Relaxed structures: HfInS2

In HfInS2, every In atom was replaced by Al or Ga. Each began in the structure of HfInS2, and the atoms and the lattice relaxed within its symmetry.

HfInS2 (R-3m), relaxed in r2SCAN+rVV10 (VASP):
{"group": "R-3m", "cell": {"a": 3.532, "c": 26.612}, "sites": [["Hf", "3b", 0, 0, 0.5], ["In", "3a", 0, 0, 0], ["S", "6c", 0, 0, 0.1105]]}

HfInS2 (R-3m), relaxed in MS1 (VASP):
{"group": "R-3m", "cell": {"a": 3.556, "c": 27.21}, "sites": [["Hf", "3b", 0, 0, 0.5], ["In", "3a", 0, 0, 0], ["S", "6c", 0, 0, 0.1119]]}

HfInS2 (R-3m), relaxed in optB88-vdW (SIESTA):
{"group": "R-3m", "cell": {"a": 3.576, "c": 27.222}, "sites": [["Hf", "3b", 0, 0, 0.5], ["In", "3a", 0, 0, 0], ["S", "6c", 0, 0, 0.1116]]}

HfAlS2 (R-3m), unstable to distortion according to a learned potential, relaxed in PBEsol (VASP):
{"group": "R-3m", "cell": {"a": 3.381, "c": 24.015}, "sites": [["Al", "3a", 0, 0, 0], ["Hf", "3b", 0, 0, 0.5], ["S", "6c", 0, 0, 0.1009]]}

HfAlS2 (R-3m), unstable to distortion according to a learned potential, relaxed in MS1 (VASP):
{"group": "R-3m", "cell": {"a": 3.433, "c": 24.138}, "sites": [["Al", "3a", 0, 0, 0], ["Hf", "3b", 0, 0, 0.5], ["S", "6c", 0, 0, 0.1019]]}

HfGaS2 (R-3m), unstable to distortion according to a learned potential, relaxed in PBEsol (VASP):
{"group": "R-3m", "cell": {"a": 3.472, "c": 25.405}, "sites": [["Ga", "3a", 0, 0, 0], ["Hf", "3b", 0, 0, 0.5], ["S", "6c", 0, 0, 0.1069]]}

HfGaS2 (R-3m), unstable to distortion according to a learned potential, relaxed in r2SCAN+rVV10 (VASP):
{"group": "R-3m", "cell": {"a": 3.513, "c": 25.732}, "sites": [["Ga", "3a", 0, 0, 0], ["Hf", "3b", 0, 0, 0.5], ["S", "6c", 0, 0, 0.1083]]}

HfGaS2 (R-3m), unstable to distortion according to a learned potential, relaxed in MS1 (VASP):
{"group": "R-3m", "cell": {"a": 3.535, "c": 26.269}, "sites": [["Ga", "3a", 0, 0, 0], ["Hf", "3b", 0, 0, 0.5], ["S", "6c", 0, 0, 0.1096]]}

HfGaS2 (R-3m), unstable to distortion according to a learned potential, relaxed in optB88-vdW (SIESTA):
{"group": "R-3m", "cell": {"a": 3.556, "c": 26.421}, "sites": [["Ga", "3a", 0, 0, 0], ["Hf", "3b", 0, 0, 0.5], ["S", "6c", 0, 0, 0.1096]]}

HfAlS2 (R-3m), held on the lattice of HfInS2, relaxed in r2SCAN (VASP):
{"group": "R-3m", "cell": {"a": 3.553, "c": 26.886}, "sites": [["Al", "3a", 0, 0, 0], ["Hf", "3b", 0, 0, 0.5], ["S", "6c", 0, 0, 0.1106]]}

HfAlS2 (R-3m), held on the lattice of HfInS2, relaxed in PBEsol (VASP):
{"group": "R-3m", "cell": {"a": 3.496, "c": 26.378}, "sites": [["Al", "3a", 0, 0, 0], ["Hf", "3b", 0, 0, 0.5], ["S", "6c", 0, 0, 0.1084]]}

HfAlS2 (R-3m), held on the lattice of HfInS2, relaxed in MS1 (VASP):
{"group": "R-3m", "cell": {"a": 3.557, "c": 27.24}, "sites": [["Al", "3a", 0, 0, 0], ["Hf", "3b", 0, 0, 0.5], ["S", "6c", 0, 0, 0.1112]]}
